Relaxed structures: Al4N3P

In Al4N3P, one N atom in 12 (site 2 of 3) was replaced by C, O or Si. All runs used one cell of 32 atoms, in which the atoms and the lattice relaxed.

C substituting for N (site 2 of 3) in Al4N3P (Pm), 1 in 12, relaxed in r2SCAN (VASP):
32
Lattice="-5.3215 0 5.8123 5.3657 0 5.8534 -5.3436 6.4149 -0.0206" pbc="T T T"
P -1.974 3.259 0.896
Al -5.004 6.413 0.932
N -4.681 4.818 2.031
Al -2.783 1.604 2.177
Al -2.822 4.848 2.219
N -2.034 1.604 3.867
Al -0.059 1.604 3.893
N -7.391 4.822 3.865
Al -5.43 4.8 3.882
N -2.048 4.8 3.886
Al -2.77 0.002 4.618
Al 2.542 0 4.649
Al -2.77 3.205 4.618
N -4.673 3.217 4.776
N 0.61 3.227 4.804
N -4.733 6.395 4.783
P -1.938 0.023 6.706
P -1.938 3.184 6.706
P -1.952 6.363 6.729
Al 0.383 0.001 6.807
Al -4.982 3.209 6.765
Al 0.383 3.207 6.807
N -4.692 1.604 7.828
N 0.729 1.604 7.859
N -4.659 4.804 7.864
Al -2.83 1.604 8.059
Al -2.8 4.774 8.052
C -2.013 1.604 9.739
Al -0.054 1.604 9.719
Al -5.407 4.822 9.715
Al -2.779 3.207 10.461
N -4.651 6.405 10.609

C substituting for N (site 2 of 3) in Al4N3P (Pm), 1 in 12, relaxed in PBEsol (VASP):
32
Lattice="-5.3221 0 5.819 5.3776 0 5.8705 -5.3499 6.4106 -0.0258" pbc="T T T"
P -1.971 3.26 0.888
Al -4.998 6.409 0.927
N -4.69 4.816 2.035
Al -2.781 1.603 2.181
Al -2.824 4.848 2.224
N -2.028 1.603 3.875
Al -0.059 1.603 3.903
N -7.394 4.818 3.869
Al -5.437 4.795 3.886
N -2.044 4.798 3.895
Al -2.772 0.002 4.62
Al -2.772 3.203 4.62
Al -2.809 6.409 4.632
N -4.677 3.214 4.781
N 0.609 3.226 4.815
N -4.74 6.39 4.79
P -1.927 0.028 6.711
P -1.927 3.178 6.711
P -1.944 6.356 6.732
Al 0.403 0 6.821
Al -4.97 3.207 6.772
Al 0.403 3.205 6.821
N -4.698 1.603 7.843
N 0.735 1.603 7.881
N -4.663 4.8 7.879
Al -2.83 1.603 8.078
Al -2.796 4.768 8.069
Al -0.044 1.603 9.74
Al -5.41 4.821 9.731
C -2.004 1.603 9.761
Al -2.781 3.207 10.477
N -4.649 6.402 10.626

O substituting for N (site 2 of 3) in Al4N3P (Pm), 1 in 12, relaxed in r2SCAN (VASP):
32
Lattice="-5.3015 0 5.6813 5.3559 0 5.7308 -5.3287 6.5826 -0.0247" pbc="T T T"
P -1.992 3.299 0.857
Al -5.006 6.573 0.928
N -4.675 4.937 1.96
Al -2.778 1.646 2.099
Al -2.805 4.947 2.114
N -2.042 1.646 3.804
Al -0.081 1.646 3.799
Al -5.403 4.945 3.774
N -2.028 4.892 3.807
N -7.356 4.982 3.782
Al -2.738 0.016 4.547
Al -2.738 3.275 4.547
Al -2.792 6.511 4.482
N -4.672 3.296 4.65
N 0.624 0.003 4.68
N 0.624 3.289 4.68
Al -4.979 3.3 6.634
P -1.965 6.575 6.563
P -1.94 0.04 6.656
Al 0.372 0.002 6.675
P -1.94 3.252 6.656
Al 0.372 3.289 6.675
N -4.703 1.646 7.642
N 0.704 1.646 7.706
N -4.648 4.937 7.666
Al -2.778 4.927 7.82
Al -2.844 1.646 7.903
O -1.884 1.646 9.541
Al 0.064 1.646 9.527
Al -5.376 4.929 9.48
Al -2.764 3.363 10.188
N -4.645 6.578 10.356

O substituting for N (site 2 of 3) in Al4N3P (Pm), 1 in 12, relaxed in PBEsol (VASP):
32
Lattice="-5.3007 0 5.6884 5.362 0 5.7443 -5.3314 6.5944 -0.028" pbc="T T T"
P -1.982 3.299 0.855
Al -4.989 6.585 0.929
N -4.68 4.944 1.963
Al -2.782 1.649 2.109
Al -2.803 4.948 2.117
N -2.04 1.649 3.816
Al -0.084 1.649 3.811
N -2.026 4.904 3.816
N -7.358 4.987 3.788
Al -5.406 4.952 3.781
Al -2.743 0.015 4.546
Al -2.743 3.282 4.546
Al -2.793 6.522 4.491
N 0.625 0.003 4.687
N -4.679 3.302 4.656
N 0.625 3.294 4.687
Al -4.959 3.307 6.646
P -1.951 6.593 6.571
P -1.932 0.033 6.658
Al 0.39 0.002 6.686
P -1.932 3.264 6.658
Al 0.39 3.295 6.686
N -4.698 1.649 7.663
N 0.699 1.649 7.721
N -4.65 4.948 7.68
Al -2.773 4.944 7.833
Al -2.835 1.649 7.899
Al 0.059 1.649 9.546
Al -5.376 4.94 9.497
O -1.908 1.649 9.554
Al -2.763 3.37 10.208
N -4.649 6.59 10.372

Si substituting for N (site 2 of 3) in Al4N3P (Pm), 1 in 12, spin-polarized, relaxed in r2SCAN (VASP):
32
Lattice="-5.456 0 5.7149 5.4748 0 5.732 -5.4654 6.6773 -0.0086" pbc="T T T"
P -2.003 3.391 0.845
Al -5.141 6.641 0.906
Al -2.77 1.669 2.034
N -4.788 4.996 1.982
Al -2.894 4.987 2.115
N -2.079 1.669 3.788
Al -0.087 1.669 3.813
N -2.107 4.908 3.801
Al -5.599 4.961 3.798
N -7.573 5.108 3.793
Al -2.746 0.032 4.565
Al -2.746 3.307 4.565
Al -3.061 6.353 4.576
N -4.67 3.382 4.691
N 0.515 3.421 4.725
N -4.951 6.594 4.717
Al -5.132 3.375 6.63
P -1.994 6.625 6.568
P -2.025 0.03 6.702
Al 0.3 0.006 6.713
P -2.025 3.308 6.702
Al 0.3 3.332 6.713
N -4.909 1.669 7.649
N 0.823 1.669 7.653
N -4.779 5.02 7.706
Al -3.067 1.669 7.806
Al -2.885 5.029 7.839
Al 0.324 1.669 9.541
Al -5.59 5.055 9.522
Si -1.977 1.669 9.834
Al -3.052 3.663 10.3
N -4.661 6.634 10.414

Si substituting for N (site 2 of 3) in Al4N3P (Pm), 1 in 12, spin-polarized, relaxed in PBEsol (VASP):
32
Lattice="-5.4686 0 5.7167 5.4675 0 5.7148 -5.4681 6.6767 0.001" pbc="T T T"
Al -5.112 6.648 0.912
Al -2.771 1.669 2.024
N -4.797 4.995 1.984
Al -2.898 4.976 2.107
N -2.085 1.669 3.782
Al -0.102 1.669 3.81
N -2.111 4.905 3.798
Al -5.62 4.95 3.797
N -7.579 5.11 3.799
Al -2.752 0.036 4.559
Al -2.752 3.302 4.559
Al -3.098 6.339 4.554
N -4.679 3.384 4.681
N 0.483 3.423 4.714
N -4.985 6.592 4.715
P -7.456 3.389 6.536
P -1.988 6.626 6.535
Al -5.113 3.367 6.628
P -2.045 0.047 6.709
Al 0.286 0.003 6.696
P -2.045 3.292 6.709
Al 0.286 3.335 6.696
N 0.807 1.669 7.629
N -4.918 1.669 7.659
N -4.797 5.021 7.7
Al -2.898 5.039 7.823
Al -3.063 1.669 7.889
Al 0.305 1.669 9.514
Al -5.62 5.065 9.513
Si -1.984 1.669 9.944
Al -3.099 3.677 10.269
N -4.68 6.631 10.397
